Relaxed structures: InClBr2

Sheets with different numbers of (001) layers were taken from layered InClBr2, stacked as in the bulk. Indices refer to the conventional cell of the ordered crystal (C2). Each sheet stands free in vacuum, and its atoms and in-plane lattice relaxed.

InClBr2 (C2), relaxed in HSE06+D3 (VASP):
{"group": "C2", "cell": {"a": 6.632, "b": 11.678, "c": 6.756, "beta": 107.48}, "sites": [["Br", "4c", 0.222, 0.1657, 0.2419], ["Br", "4c", 0.2487, 0.8426, 0.243], ["Cl", "4c", 0.2453, 0.4852, 0.2177], ["In", "2a", 0, 0, 0], ["In", "2a", 0, 0.3337, 0]]}

InClBr2 (C2), relaxed in rVV10 (our DFT code):
{"group": "C2", "cell": {"a": 6.659, "b": 11.733, "c": 6.503, "beta": 108.44}, "sites": [["Br", "4c", 0.2365, 0.1654, 0.2591], ["Br", "4c", 0.249, 0.8382, 0.2575], ["Cl", "4c", 0.2465, 0.4893, 0.2337], ["In", "2a", 0, 0.0007, 0], ["In", "2a", 0, 0.334, 0]]}

A sheet of InClBr2 (C2), 1 layer, relaxed in HSE06+D3 (VASP):
8
Lattice="6.6391 0 0 -3.3195 5.8338 0 0 0 16.1967" pbc="T T F"
Br 1.165 1.83 6.515
Br 4.303 3.899 6.54
Cl 4.509 0.177 6.695
In 0 0.007 8.098
In 3.32 1.941 8.098
Cl 2.13 0.177 9.502
Br 5.474 1.83 9.682
Br 2.336 3.899 9.656

A sheet of InClBr2 (C2), 1 layer, relaxed in rVV10 (our DFT code):
8
Lattice="6.6661 0 0 -3.3331 5.8631 0 0 0 16.1967" pbc="T T F"
Br 1.143 1.882 6.483
Br 4.377 3.919 6.508
Cl 4.501 0.137 6.661
In 0 0.002 8.098
In 3.333 1.951 8.098
Cl 2.165 0.137 9.536
Br 5.523 1.882 9.714
Br 2.289 3.919 9.689

A sheet of InClBr2 (C2), 1 layer, relaxed in r2SCAN+D3(BJ) (our DFT code):
8
Lattice="6.6031 0 0 -3.3016 5.8045 0 0 0 16.1967" pbc="T T F"
Br 1.146 1.843 6.512
Br 4.308 3.879 6.538
Cl 4.472 0.155 6.691
In 0 0.006 8.098
In 3.302 1.932 8.098
Cl 2.131 0.155 9.506
Br 5.458 1.843 9.685
Br 2.296 3.879 9.658

A sheet of InClBr2 (C2), 2 layers, relaxed in HSE06+D3 (VASP):
16
Lattice="6.6348 0 0 -3.3174 5.8318 0 0 0 22.3657" pbc="T T F"
Br 1.169 1.829 6.364
Br 4.303 3.897 6.389
Cl 4.506 0.172 6.547
In 0.004 0.004 7.946
In 3.319 1.94 7.95
Cl 2.131 0.175 9.354
Br 5.483 1.839 9.515
Br 2.338 3.901 9.508
Br 3.202 1.839 12.851
Br -0.289 3.901 12.858
Cl -0.082 0.175 13.012
In 2.046 0.004 14.42
In 5.365 1.94 14.416
Cl 4.179 0.172 15.819
Br 0.881 1.829 16.002
Br 4.381 3.897 15.977

A sheet of InClBr2 (C2), 2 layers, relaxed in rVV10 (our DFT code):
16
Lattice="6.6619 0 0 -3.3309 5.8621 0 0 0 22.3657" pbc="T T F"
Br 1.141 1.883 6.466
Br 4.37 3.916 6.491
Cl 4.487 0.129 6.648
In 3.323 1.949 8.087
In 3.327 5.86 8.077
Cl 2.158 0.132 9.528
Br 5.531 1.896 9.675
Br 2.286 3.925 9.683
Br 3.189 1.896 12.691
Br -0.228 3.925 12.683
Cl 6.562 0.132 12.838
In 5.396 1.949 14.278
In -1.269 5.86 14.288
Cl 4.233 0.129 15.718
Br 0.917 1.883 15.899
Br 4.35 3.916 15.875

A sheet of InClBr2 (C2), 2 layers, relaxed in r2SCAN+D3(BJ) (our DFT code):
16
Lattice="6.5975 0 0 -3.2987 5.8014 0 0 0 22.3657" pbc="T T F"
Br 1.141 1.842 6.463
Br 4.299 3.875 6.489
Cl 4.457 0.148 6.644
In 6.592 0.002 8.046
In 3.291 1.93 8.053
Cl 2.122 0.153 9.463
Br 5.459 1.853 9.616
Br 2.29 3.882 9.615
Br 3.176 1.853 12.75
Br -0.252 3.882 12.751
Cl -0.084 0.153 12.903
In 2.043 0.002 14.32
In 5.345 1.93 14.313
Cl 4.178 0.148 15.721
Br 0.897 1.842 15.903
Br 4.336 3.875 15.877

A sheet of InClBr2 (C2), 3 layers, relaxed in HSE06+D3 (VASP):
24
Lattice="6.6332 0 0 -3.3166 5.8303 0 0 0 28.5347" pbc="T T F"
Br 1.164 1.829 6.213
Br 4.299 3.895 6.238
Cl 4.5 0.17 6.396
In 0 0.003 7.795
In 3.315 1.939 7.799
Cl 2.128 0.175 9.203
Br 5.477 1.837 9.365
Br 2.335 3.899 9.358
Br 3.206 1.839 12.7
Br -0.286 3.9 12.707
Cl -0.082 0.173 12.863
In 2.049 0.003 14.267
In 5.366 1.94 14.267
Cl 4.18 0.173 15.672
Br 0.892 1.839 15.835
Br 4.385 3.9 15.828
Br 5.254 1.837 19.169
Br 1.763 3.899 19.177
Cl 1.971 0.175 19.331
In 4.098 0.003 20.74
In 0.784 1.939 20.736
Cl 6.231 0.17 22.139
Br 2.934 1.829 22.321
Br -0.201 3.895 22.297

A sheet of InClBr2 (C2), 3 layers, relaxed in rVV10 (our DFT code):
24
Lattice="6.6593 0 0 -3.3297 5.8612 0 0 0 28.5347" pbc="T T F"
Br 1.138 1.882 6.444
Br 4.367 3.915 6.469
Cl 4.483 0.128 6.625
In 3.32 1.948 8.065
In 3.324 5.858 8.055
Cl 2.156 0.132 9.506
Br 5.527 1.895 9.653
Br 2.282 3.924 9.661
Br 3.187 1.897 12.675
Br -0.232 3.923 12.666
Cl 6.548 0.126 12.825
In 5.387 1.947 14.267
In -1.272 5.856 14.267
Cl 4.226 0.126 15.71
Br 0.927 1.897 15.86
Br 4.347 3.923 15.868
Br 5.247 1.895 18.881
Br 1.832 3.924 18.874
Cl 1.959 0.132 19.028
In 0.794 1.948 20.47
In 0.791 5.858 20.479
Cl 6.291 0.128 21.91
Br 2.976 1.882 22.091
Br -0.253 3.915 22.066

A sheet of InClBr2 (C2), 3 layers, relaxed in r2SCAN+D3(BJ) (our DFT code):
24
Lattice="6.5961 0 0 -3.298 5.8015 0 0 0 28.5347" pbc="T T F"
Br 1.139 1.841 6.436
Br 4.297 3.875 6.463
Cl 4.454 0.147 6.618
In 6.589 0.001 8.019
In 3.288 1.93 8.027
Cl 2.12 0.153 9.437
Br 5.457 1.853 9.588
Br 2.287 3.882 9.588
Br 3.173 1.853 12.703
Br -0.257 3.881 12.703
Cl 6.501 0.148 12.857
In 5.336 1.929 14.267
In -1.26 5.8 14.267
Cl 4.17 0.148 15.678
Br 0.903 1.853 15.832
Br 4.332 3.881 15.832
Br 5.214 1.853 18.947
Br 1.788 3.882 18.947
Cl 1.955 0.153 19.098
In 4.082 0.001 20.516
In 0.787 1.93 20.508
Cl 6.217 0.147 21.916
Br 2.936 1.841 22.098
Br -0.222 3.875 22.072
